Relaxed structures: Mg2CdZn2Te5

Films of Mg2CdZn2Te5 with (010) faces were cut to different thicknesses. Each has the bulk's composition, and bare surfaces. Indices refer to the conventional cell of the ordered crystal (Imm2). On the tetragonal axes of the simpler crystal in which Mg and Cd aren't told apart, (010) is of the type {100}. The in-plane lattice was held at the bulk's, and all atoms relaxed.

The (010) surface of Mg2CdZn2Te5 (Imm2), 4.4 Å film, relaxed in r2SCAN:
20
Lattice="4.468 0 0 0 31.923 0 0 0 15.22" pbc="T T F"
Te 0 20.744 5.942
Te 0 27.358 6.264
Te 0 2.069 6.387
Te 0 7.956 6.409
Te 0 14.932 6.375
Mg 2.234 21.823 7.084
Zn 2.234 15.964 7.296
Cd 2.234 28.615 7.293
Zn 2.234 2.994 7.447
Mg 2.234 9.178 7.37
Zn 0 18.956 7.773
Zn 0 0.003 7.924
Cd 0 12.654 7.927
Mg 0 25.139 7.85
Mg 0 5.861 8.136
Te 2.234 18.03 8.833
Te 2.234 23.918 8.811
Te 2.234 30.893 8.845
Te 2.234 11.397 8.956
Te 2.234 4.783 9.278

The (010) surface of Mg2CdZn2Te5 (Imm2), 4.4 Å film, relaxed in PBEsol:
20
Lattice="4.4344 0 0 0 31.7295 0 0 0 15.22" pbc="T T F"
Te 0 20.751 5.933
Te 0 7.889 6.225
Te 0 27.087 6.269
Te 0 2.131 6.453
Te 0 14.794 6.474
Mg 2.217 21.725 7.195
Mg 2.217 9.068 7.277
Cd 2.217 28.362 7.261
Zn 2.217 15.854 7.354
Zn 2.217 3.054 7.516
Zn 0 18.919 7.704
Mg 0 24.933 7.943
Zn 0 31.719 7.866
Mg 0 5.86 8.025
Cd 0 12.497 7.959
Te 2.217 30.658 8.746
Te 2.217 17.996 8.767
Te 2.217 11.222 8.951
Te 2.217 23.753 8.995
Te 2.217 4.886 9.287

The (010) surface of Mg2CdZn2Te5 (Imm2), 6.7 Å film, relaxed in r2SCAN:
30
Lattice="4.468 0 0 0 31.923 0 0 0 17.4399" pbc="T T F"
Te 0 7.958 6.291
Te 0 14.651 6.267
Te 0 27.121 6.282
Te 0 1.658 6.402
Te 0 20.506 6.354
Mg 2.234 9.373 6.871
Mg 2.234 21.936 6.9
Zn 2.234 2.865 7.029
Zn 2.234 15.813 6.972
Cd 2.234 28.579 6.964
Zn 0 0.369 8.72
Te 2.234 4.849 8.72
Mg 0 6.572 8.72
Te 2.234 11.428 8.72
Cd 0 13.22 8.72
Te 2.234 17.746 8.72
Zn 0 19.295 8.72
Te 2.234 24.013 8.72
Mg 0 25.734 8.72
Te 2.234 30.754 8.72
Zn 2.234 2.865 10.411
Zn 2.234 15.813 10.468
Mg 2.234 21.936 10.54
Cd 2.234 28.579 10.476
Mg 2.234 9.373 10.569
Te 0 1.658 11.038
Te 0 7.958 11.148
Te 0 20.506 11.086
Te 0 14.651 11.173
Te 0 27.121 11.158

The (010) surface of Mg2CdZn2Te5 (Imm2), 6.7 Å film, relaxed in PBEsol:
30
Lattice="4.4344 0 0 0 31.7295 0 0 0 17.4399" pbc="T T F"
Te 0 7.893 6.281
Te 0 14.551 6.282
Te 0 26.975 6.277
Te 0 1.629 6.412
Te 0 20.353 6.358
Mg 2.217 9.318 6.899
Mg 2.217 21.797 6.929
Zn 2.217 15.712 6.999
Cd 2.217 28.407 6.994
Zn 2.217 2.833 7.054
Zn 0 0.367 8.72
Te 2.217 4.819 8.72
Mg 0 6.549 8.72
Te 2.217 11.391 8.72
Cd 0 13.157 8.72
Te 2.217 17.651 8.72
Zn 0 19.185 8.72
Te 2.217 23.893 8.72
Mg 0 25.621 8.72
Te 2.217 30.575 8.72
Zn 2.217 2.833 10.386
Zn 2.217 15.712 10.44
Cd 2.217 28.407 10.446
Mg 2.217 9.318 10.541
Mg 2.217 21.797 10.511
Te 0 1.629 11.028
Te 0 20.353 11.082
Te 0 7.893 11.159
Te 0 14.551 11.158
Te 0 26.975 11.163

The (010) surface of Mg2CdZn2Te5 (Imm2), 8.9 Å film, relaxed in r2SCAN:
40
Lattice="4.468 0 0 0 31.923 0 0 0 19.6599" pbc="T T F"
Te 0 7.947 6.212
Te 0 27.129 6.152
Te 0 14.682 6.258
Te 0 20.479 6.329
Te 0 1.692 6.356
Mg 2.234 9.267 7.01
Cd 2.234 28.507 6.997
Zn 2.234 2.82 7.123
Zn 2.234 15.775 7.083
Mg 2.234 21.811 7.12
Mg 0 6.443 8.519
Mg 0 25.683 8.508
Zn 0 0.26 8.555
Cd 0 13.099 8.578
Zn 0 19.177 8.593
Te 2.234 30.691 8.708
Te 2.234 4.77 8.836
Te 2.234 11.348 8.816
Te 2.234 17.684 8.845
Te 2.234 24.003 8.784
Te 0 1.722 10.815
Te 0 20.732 10.823
Te 0 27.309 10.844
Te 0 8.041 10.876
Te 0 14.73 10.952
Zn 2.234 3.215 11.067
Zn 2.234 16.222 11.105
Mg 2.234 22.404 11.141
Cd 2.234 29.061 11.082
Mg 2.234 9.722 11.152
Mg 0 5.85 12.54
Zn 0 18.782 12.537
Mg 0 25.229 12.65
Zn 0 31.737 12.576
Cd 0 12.546 12.663
Te 2.234 4.518 13.331
Te 2.234 17.654 13.304
Te 2.234 23.909 13.448
Te 2.234 30.643 13.402
Te 2.234 11.167 13.508

The (010) surface of Mg2CdZn2Te5 (Imm2), 8.9 Å film, relaxed in PBEsol:
40
Lattice="4.4344 0 0 0 31.7295 0 0 0 19.6599" pbc="T T F"
Te 0 7.889 6.193
Te 0 26.997 6.154
Te 0 14.577 6.266
Te 0 20.348 6.338
Te 0 1.675 6.384
Cd 2.217 28.344 7.038
Mg 2.217 9.189 7.076
Zn 2.217 15.664 7.103
Zn 2.217 2.794 7.169
Mg 2.217 21.65 7.225
Mg 0 6.404 8.498
Mg 0 25.561 8.505
Zn 0 0.256 8.571
Cd 0 13.03 8.578
Zn 0 19.044 8.579
Te 2.217 30.51 8.735
Te 2.217 11.309 8.83
Te 2.217 17.571 8.849
Te 2.217 23.883 8.833
Te 2.217 4.733 8.876
Te 0 1.706 10.811
Te 0 8.018 10.827
Te 0 20.598 10.783
Te 0 27.174 10.83
Te 0 14.646 10.925
Zn 2.217 3.179 11.081
Zn 2.217 16.121 11.089
Cd 2.217 28.895 11.082
Mg 2.217 9.696 11.155
Mg 2.217 22.269 11.162
Mg 0 5.785 12.435
Zn 0 18.659 12.491
Cd 0 12.479 12.622
Mg 0 25.054 12.584
Zn 0 31.529 12.557
Te 2.217 4.484 13.322
Te 2.217 17.54 13.276
Te 2.217 30.442 13.394
Te 2.217 11.132 13.506
Te 2.217 23.754 13.467
